Relaxed structures: In3GaSe4

In In3GaSe4, one Ga atom in 4 was replaced by Sn or Hg. All runs used one cell of 32 atoms, in which the atoms and the lattice relaxed.

In3GaSe4 (Pmm2), relaxed in r2SCAN+D3(BJ) (VASP):
{"group": "Pmm2", "cell": {"a": 3.951, "b": 16.823, "c": 6.866}, "sites": [["Ga", "2h", 0.5, 0.4263, 0.6558], ["In", "2g", 0, 0.0825, 0.8365], ["In", "2g", 0, 0.4186, 0.1692], ["In", "2h", 0.5, 0.0829, 0.337], ["Se", "2g", 0, 0.1601, 0.169], ["Se", "2g", 0, 0.3595, 0.8106], ["Se", "2h", 0.5, 0.1599, 0.6703], ["Se", "2h", 0.5, 0.3467, 0.3517]]}

In3GaSe4 (Pmm2), relaxed in rev-vdW-DF2 (VASP):
{"group": "Pmm2", "cell": {"a": 3.981, "b": 16.831, "c": 6.918}, "sites": [["Ga", "2h", 0.5, 0.4257, 0.6567], ["In", "2g", 0, 0.083, 0.8362], ["In", "2g", 0, 0.4181, 0.169], ["In", "2h", 0.5, 0.0833, 0.3366], ["Se", "2g", 0, 0.1621, 0.1686], ["Se", "2g", 0, 0.3571, 0.8108], ["Se", "2h", 0.5, 0.1618, 0.67], ["Se", "2h", 0.5, 0.3448, 0.3521]]}

Sn substituting for Ga in In3GaSe4 (Pmm2), 1 in 4, relaxed in r2SCAN+D3(BJ) (VASP):
32
Lattice="-8.0157 0 0 4.0079 -0.0187 6.8686 0 16.8188 -0.0446" pbc="T T T"
In -6.008 1.395 1.139
In -2.008 1.395 1.139
In -6.01 15.432 1.079
In -2.005 15.432 1.079
Se -5.764 10.904 1.177
Se -2.251 10.904 1.177
Se -5.983 5.996 1.327
Se -2.033 5.996 1.327
Sn 0 9.668 2.039
Se 0 14.141 2.203
Se -4.008 14.153 2.219
Se -4.008 2.676 2.282
Se 0 2.675 2.27
Ga -4.008 9.632 2.348
Ga 0 6.955 2.443
Ga -4.008 7.146 2.387
Se 0 11.017 4.333
Se -4.008 5.849 4.493
Se -4.008 10.944 4.465
In -4.008 15.421 4.523
In 0 15.409 4.515
In -4.008 1.391 4.582
In 0 1.385 4.569
Se 0 5.726 4.583
In -1.945 9.768 5.627
In 1.945 9.768 5.627
Se -1.999 2.674 5.715
Se 1.999 2.674 5.715
Se -2.004 14.12 5.651
Se 2.004 14.12 5.651
In -2 7.016 5.75
In 2 7.016 5.75

Sn substituting for Ga in In3GaSe4 (Pmm2), 1 in 4, relaxed in rev-vdW-DF2 (VASP):
32
Lattice="-8.0678 0 0 4.0339 -0.0112 6.9351 0 16.8166 -0.0266" pbc="T T T"
In -6.046 1.405 1.145
In -2.022 1.405 1.145
In -6.048 15.421 1.106
In -2.02 15.421 1.106
Se -5.801 10.957 1.191
Se -2.267 10.957 1.191
Se -6.01 5.944 1.341
Se -2.058 5.944 1.341
Sn 0 9.711 2.099
Se 0 14.108 2.245
Se -4.034 2.712 2.302
Se 0 2.707 2.289
Se -4.034 14.116 2.264
Ga -4.034 7.134 2.408
Ga -4.034 9.641 2.374
Ga 0 6.943 2.465
Se 0 11.071 4.42
Se -4.034 5.821 4.54
Se -4.034 10.977 4.509
In -4.034 1.407 4.624
In 0 1.398 4.611
Se 0 5.69 4.632
In -4.034 15.416 4.584
In 0 15.402 4.577
In -1.961 9.78 5.7
In 1.961 9.78 5.7
Se -2.018 14.089 5.728
Se 2.018 14.089 5.728
Se -2.011 2.716 5.769
Se 2.011 2.716 5.769
In -2.008 7.005 5.815
In 2.008 7.005 5.815

Hg substituting for Ga in In3GaSe4 (Pmm2), 1 in 4, spin-polarized, relaxed in r2SCAN+D3(BJ) (VASP):
32
Lattice="-7.9807 0 0 3.9903 0.0029 6.9082 0 16.5848 0.0068" pbc="T T T"
In -5.982 1.386 1.139
In -1.999 1.386 1.139
In -5.984 15.188 1.152
In -1.997 15.188 1.152
Se -5.94 5.866 1.264
Se -2.04 5.866 1.264
Se -5.909 10.732 1.281
Se -2.072 10.732 1.281
Se -3.99 2.673 2.286
Se 0 2.661 2.285
Ga 0 6.829 2.349
Ga -3.99 7.091 2.322
Ga -3.99 9.606 2.27
Se -3.99 13.911 2.298
Se 0 13.913 2.294
Hg 0 9.323 2.385
Se 0 5.671 4.53
Se -3.99 5.843 4.476
Se -3.99 10.753 4.485
In -3.99 1.394 4.589
In 0 1.387 4.594
Se 0 10.973 4.555
In -3.99 15.191 4.598
In 0 15.182 4.6
Se -1.996 2.671 5.745
Se 1.996 2.671 5.745
In -1.965 6.988 5.742
In 1.965 6.988 5.742
In -1.919 9.752 5.781
In 1.919 9.752 5.781
Se -2 13.919 5.757
Se 2 13.919 5.757

Hg substituting for Ga in In3GaSe4 (Pmm2), 1 in 4, spin-polarized, relaxed in rev-vdW-DF2 (VASP):
32
Lattice="-8.0415 0 0 4.0208 0.0018 6.9595 0 16.6059 0.0042" pbc="T T T"
In -6.027 1.394 1.144
In -2.014 1.394 1.144
In -6.03 15.198 1.159
In -2.011 15.198 1.159
Se -5.982 5.834 1.272
Se -2.059 5.834 1.272
Se -5.955 10.784 1.292
Se -2.086 10.784 1.292
Se -4.021 2.707 2.299
Se 0 2.694 2.299
Ga -4.021 7.093 2.338
Ga -4.021 9.629 2.286
Se -4.021 13.895 2.314
Se 0 13.896 2.31
Ga 0 6.836 2.36
Hg 0 9.355 2.397
Se -4.021 5.816 4.509
Se -4.021 10.801 4.52
In -4.021 1.405 4.62
In 0 1.396 4.625
Se 0 5.646 4.562
Se 0 11.015 4.588
In -4.021 15.204 4.63
In 0 15.194 4.633
Se -2.011 2.705 5.786
Se 2.011 2.705 5.786
In -1.979 6.985 5.787
In 1.979 6.985 5.787
In -1.934 9.769 5.826
In 1.934 9.769 5.826
Se -2.015 13.903 5.797
Se 2.015 13.903 5.797
